Computed properties of Mg2MoWN4 (C2/m)

Mg2MoWN4 was derived from MgMoN2 (P63/mmc) by replacing 50% of the Mo by W in an ordered pattern.

Method
VASP relaxed the cell in r2SCAN, with PBE PAW potentials (N, Mg, Mo_sv, W_sv), a 520 eV cutoff, Gaussian smearing of 0.02 eV. That geometry also served for G0W0@r2SCAN (VASP).

Computing times, on virtual CPUs of a shared Intel Xeon server
Method | k-points | One run
r2SCAN (VASP) | 8×8×8 | 4.3 min on 8 CPUs
OFR2 (VASP) | 8×8×8 | 2.8 min on 6 CPUs
HSE06 (VASP) | 5×5×5 | 86 min on 16 CPUs
G0W0@r2SCAN (VASP) | 4×4×4 | 45 min on 16 CPUs
evGW0@PBEsol (VASP) | 3×3×3 | 29 min on 16 CPUs
One run is the wall time to compute the 16-atom cell from scratch, at fixed geometry with those k-points, plus any analysis of its bands, orbitals and charges, which differs between methods.

The G0W0@r2SCAN k-mesh misses a band edge, which was reached by a step of 0.17 eV along the r2SCAN bands. Spin-orbit coupling is left out of the properties listed below, though the crystal holds W.

Properties
Method | Band gap (eV) | Formation energy (eV/atom) | Volume per atom (Å³) | Harmonic-mean electron mass (m_e)
r2SCAN | 0.96 | −1.116 | 9.68 | 0.612
G0W0@r2SCAN | 1.38 | n/a | n/a | n/a

In r2SCAN the gap is indirect; the valence edge is mainly Mo d, N p and W d. The self-consistent evGW0@PBEsol in the program VASP gives a band gap of 1.45 eV. The machine-learned potential SevenNet-0 disagrees on the formation energy, giving −0.797 eV/atom.

Stability
At 0 K, the machine-learned potential SevenNet-0 finds no imaginary vibration in a supercell of 64 atoms. Its r2SCAN energy of mixing from MgMoN2 and MgWN2 in the P63/mmc structure is −4 meV/atom.

Structure
data_Mg2MoWN4
_symmetry_space_group_name_H-M 'C2/m'
_symmetry_Int_Tables_number 12
_cell_length_a 21.674
_cell_length_b 2.913
_cell_length_c 5.045
_cell_angle_alpha 90
_cell_angle_beta 103.46
_cell_angle_gamma 90
loop_
_atom_site_label
_atom_site_fract_x
_atom_site_fract_y
_atom_site_fract_z
N1 0.6864 0 0.0174
N2 0.1867 0 0.5224
N3 0.4365 0 0.1052
N4 0.0635 0 0.3988
Mg1 0 0 0
Mg2 0 0.5 0.5
Mg3 0.2493 0 0.2498
W1 0.125 0 0.7899
Mo1 0.625 0 0.2932